Relaxed structures: Mn3Fe2Co2

Hydrostatic pressure was applied to Mn3Fe2Co2. The atoms and the lattice relaxed at each pressure.

Mn3Fe2Co2 (Fmmm), at 1.5 GPa, spin-polarized, relaxed in r2SCAN:
{"group": "Fmmm", "cell": {"a": 2.97, "b": 4.167, "c": 28.616}, "sites": [["Co", "8i", 0, 0, 0.3599], ["Fe", "8i", 0, 0, 0.0739], ["Mn", "4b", 0, 0, 0.5], ["Mn", "8i", 0, 0, 0.2102]]}

Mn3Fe2Co2 (Fmmm), at 1.5 GPa, spin-polarized, relaxed in PBEsol:
{"group": "Fmmm", "cell": {"a": 2.715, "b": 3.941, "c": 27.77}, "sites": [["Co", "8i", 0, 0, 0.3569], ["Fe", "8i", 0, 0, 0.0714], ["Mn", "4b", 0, 0, 0.5], ["Mn", "8i", 0, 0, 0.2154]]}

Mn3Fe2Co2 (Fmmm), at 3 GPa, spin-polarized, relaxed in r2SCAN:
{"group": "Fmmm", "cell": {"a": 2.956, "b": 4.155, "c": 28.528}, "sites": [["Co", "8i", 0, 0, 0.3599], ["Fe", "8i", 0, 0, 0.0739], ["Mn", "4b", 0, 0, 0.5], ["Mn", "8i", 0, 0, 0.2103]]}

Mn3Fe2Co2 (Fmmm), at 3 GPa, spin-polarized, relaxed in PBEsol:
{"group": "Fmmm", "cell": {"a": 2.709, "b": 3.933, "c": 27.712}, "sites": [["Co", "8i", 0, 0, 0.3569], ["Fe", "8i", 0, 0, 0.0714], ["Mn", "4b", 0, 0, 0.5], ["Mn", "8i", 0, 0, 0.2154]]}

Mn3Fe2Co2 (Fmmm), at 6 GPa, spin-polarized, relaxed in r2SCAN (doubtful: the run may have ended in a false, metastable or unconverged electronic or spin state):
{"group": "Fmmm", "cell": {"a": 2.741, "b": 4.03, "c": 28.086}, "sites": [["Co", "8i", 0, 0, 0.3568], ["Fe", "8i", 0, 0, 0.0728], ["Mn", "4b", 0, 0, 0.5], ["Mn", "8i", 0, 0, 0.2143]]}

Mn3Fe2Co2 (Fmmm), at 6 GPa, spin-polarized, relaxed in PBEsol:
{"group": "Fmmm", "cell": {"a": 2.699, "b": 3.915, "c": 27.6}, "sites": [["Co", "8i", 0, 0, 0.3569], ["Fe", "8i", 0, 0, 0.0714], ["Mn", "4b", 0, 0, 0.5], ["Mn", "8i", 0, 0, 0.2154]]}
